Relaxed structures: KPH

A uniaxial stress strained KPH along [100]. Positive strain is tensile. Indices refer to the conventional cell of the ordered crystal (P1). The atoms and the rest of the lattice relaxed, so that the only stress is the imposed one.

KPH (P1), relaxed in PBEsol (GPAW):
6
Lattice="4.8858 -0.0016 -0.0009 1.643 -0.0557 -5.4403 2.395 5.4099 0.9085" pbc="T T T"
H 4.976 4.136 -2.438
K 2.271 2.721 -2.007
P 4.686 4.842 -1.194
P 4.803 3.237 0.291
H 3.419 2.768 0.439
K 7.162 5.401 0.905

KPH (P1), -3% uniaxial strain along [100], relaxed in PBEsol (GPAW):
6
Lattice="4.739 -0.0112 0.1612 1.4021 -0.0864 -5.3019 2.3445 5.4939 0.9999" pbc="T T T"
K 5.923 -0.09 -5.089
H 4.884 4.231 -2.251
K 2.221 2.69 -1.92
P 4.537 4.899 -1
P 4.601 3.257 0.455
H 3.203 2.826 0.578

KPH (P1), -3% uniaxial strain along [100], relaxed in r2SCAN (VASP) (doubtful: it relaxed to a cell whose proportions differ from the given one's by over 8%):
6
Lattice="4.8745 0.0077 -0.2046 1.8603 -0.0437 -5.7025 2.3618 5.4621 0.8323" pbc="T T T"
H 4.801 4.125 -2.66
K 2.275 2.762 -2.198
P 4.723 4.867 -1.432
P 4.878 3.281 0.055
H 3.51 2.88 0.304
K 2.395 5.452 0.814

KPH (P1), -1.5% uniaxial strain along [100], relaxed in PBEsol (GPAW):
6
Lattice="4.8121 -0.0031 0.0411 1.5708 -0.0609 -5.4179 2.365 5.4418 0.932" pbc="T T T"
K 6.244 -0.064 -5.36
H 4.915 4.167 -2.395
K 2.248 2.713 -1.997
P 4.621 4.864 -1.147
P 4.716 3.248 0.33
H 3.325 2.8 0.475

KPH (P1), -1.5% uniaxial strain along [100], relaxed in r2SCAN (VASP) (doubtful: this method may have relaxed the cell to another structure than the given one):
6
Lattice="4.955 0.0102 -0.2154 1.9078 -0.0396 -5.6993 2.4016 5.4322 0.8224" pbc="T T T"
H 4.882 4.098 -2.67
K 2.308 2.768 -2.19
P 4.794 4.847 -1.446
P 4.964 3.273 0.05
H 3.601 2.849 0.292
K 2.434 5.415 0.789

KPH (P1), +1.5% uniaxial strain along [100], relaxed in PBEsol (GPAW):
6
Lattice="4.9584 -0.0003 -0.091 1.7692 -0.0447 -5.5156 2.4142 5.3643 0.8623" pbc="T T T"
H 4.986 4.071 -2.539
K 2.298 2.735 -2.061
P 4.766 4.806 -1.298
P 4.908 3.218 0.2
H 3.526 2.751 0.378
K 7.316 5.35 0.739

KPH (P1), +1.5% uniaxial strain along [100], relaxed in r2SCAN (VASP) (doubtful: this method may have relaxed the cell to another structure than the given one):
6
Lattice="5.1046 0.0101 -0.2252 1.9695 -0.0365 -5.6842 2.4721 5.3739 0.8126" pbc="T T T"
H 5.027 4.045 -2.677
K 2.36 2.774 -2.168
P 4.918 4.805 -1.461
P 5.112 3.252 0.052
H 3.76 2.786 0.28
K 2.498 5.343 0.757

KPH (P1), +3% uniaxial strain along [100], relaxed in PBEsol (GPAW):
6
Lattice="5.0309 -0.0015 -0.1159 1.8205 -0.0431 -5.5239 2.4431 5.3322 0.8494" pbc="T T T"
H 5.05 4.039 -2.561
K 2.319 2.74 -2.06
P 4.825 4.783 -1.326
P 4.984 3.206 0.182
H 3.611 2.712 0.353
K 7.428 5.312 0.689

KPH (P1), +3% uniaxial strain along [100], relaxed in r2SCAN (VASP) (doubtful: this method may have relaxed the cell to another structure than the given one):
6
Lattice="5.1778 0.0127 -0.221 1.9879 -0.0352 -5.6725 2.5104 5.3464 0.8141" pbc="T T T"
H 5.117 4.028 -2.668
K 2.384 2.778 -2.15
P 4.975 4.789 -1.455
P 5.179 3.245 0.066
H 3.835 2.743 0.27
K 2.521 5.31 0.752

KPH (P1), +3% uniaxial strain along [100], other dimensions held, relaxed in PBEsol (GPAW):
6
Lattice="5.0319 -0.0011 -0.0006 1.6917 -0.0554 -5.4404 2.4673 5.4101 0.9085" pbc="T T T"
H 5.117 4.146 -2.433
K 2.313 2.746 -1.986
P 4.812 4.846 -1.189
P 4.947 3.241 0.297
H 3.573 2.741 0.431
K 7.376 5.389 0.877

KPH (P1), +3% uniaxial strain along [100], other dimensions held, relaxed in r2SCAN (VASP) (doubtful: this method may have relaxed the cell to another structure than the given one):
6
Lattice="5.182 0.0101 -0.2315 1.9917 -0.0381 -5.6967 2.5113 5.402 0.8119" pbc="T T T"
H 5.101 4.074 -2.682
K 2.387 2.796 -2.168
P 4.987 4.828 -1.461
P 5.187 3.265 0.046
H 3.835 2.796 0.272
K 2.532 5.364 0.742
